Relaxed structures: Pb2TiZrO6

In Pb2TiZrO6, every Pb atom was replaced by Ca, Sr or Ba. Each began in the structure of Pb2TiZrO6, and the atoms and the lattice relaxed within its symmetry.

Ca2TiZrO6 (P4/mmm), unstable to distortion according to a learned potential, relaxed in PBE (Quantum ESPRESSO):
{"group": "P4/mmm", "cell": {"a": 5.659, "c": 4.039}, "sites": [["Ca", "2f", 0, 0.5, 0], ["O", "1a", 0, 0, 0], ["O", "1c", 0.5, 0.5, 0], ["O", "4k", 0.2421, 0.2421, 0.5], ["Ti", "1b", 0, 0, 0.5], ["Zr", "1d", 0.5, 0.5, 0.5]]}

Ba2TiZrO6 (P4/mmm), held on the lattice of Pb2TiZrO6, relaxed in PBE (Quantum ESPRESSO):
{"group": "P4/mmm", "cell": {"a": 5.747, "c": 4.106}, "sites": [["Ba", "2f", 0, 0.5, 0], ["O", "1a", 0, 0, 0], ["O", "1c", 0.5, 0.5, 0], ["O", "4k", 0.2421, 0.2421, 0.5], ["Ti", "1b", 0, 0, 0.5], ["Zr", "1d", 0.5, 0.5, 0.5]]}
